Computed properties of SnCd5SSe5 (Pm)

This crystal was built from SnGe5SSe5 (Pm; itself made from GeSe by substitution) by replacing Ge by Cd.

VASP relaxed the cell in PBEsol, with PBE PAW potentials (S, Se, Cd, Sn_d), a 500 eV cutoff, Gaussian smearing of 0.1 eV.

Computing times, on virtual CPUs of a shared Intel Xeon server
Method | k-points | One run
PBEsol (VASP) | 5×8×3 | 3.3 min on 2 CPUs
r2SCAN (VASP) | 5×8×3 | 6.5 min on 4 CPUs
HSE06 (VASP) | 3×5×2 | 11 min on 16 CPUs
One run is the wall time to compute the 12-atom cell from scratch, at fixed geometry with those k-points, plus any analysis of its bands, orbitals and charges, which differs between methods.

The formation energy's elemental references include the S8 molecule. The density of states is a broadened average over interpolated bands, and can be 20% or more from the value at the Fermi level itself.

The crystal is monoclinic (Pm). Its primitive cell in fractional coordinates:
a, b, c = 6.907, 4.005, 9.763 Å; α, β, γ = 90°, 89.86°, 90°
S 0.5042 0.5 0.4975
Cd 0.9997 0 0.002
Cd 0.3398 0 0.3376
Cd 0.6624 0 0.6601
Cd 0.5004 0.5 0.006
Cd 0.8249 0.5 0.3314
Se 0.6649 0 0.1694
Se 0.9925 0 0.4918
Se 0.3439 0 0.8367
Se 0.1676 0.5 0.1676
Se 0.8278 0.5 0.8354
Sn 0.172 0.5 0.6647

Formation energy (eV/atom): PBEsol gives −0.482
Volume per atom (Å³): PBEsol gives 22.51
Density of states within 0.4 eV of E_F (states/eV per atom): PBEsol gives 0.13

It has no band gap in PBEsol, and the states at the Fermi level are mainly Se p and Sn s. The machine-learned potential SevenNet-0 has no result, as it relaxes the crystal to another structure.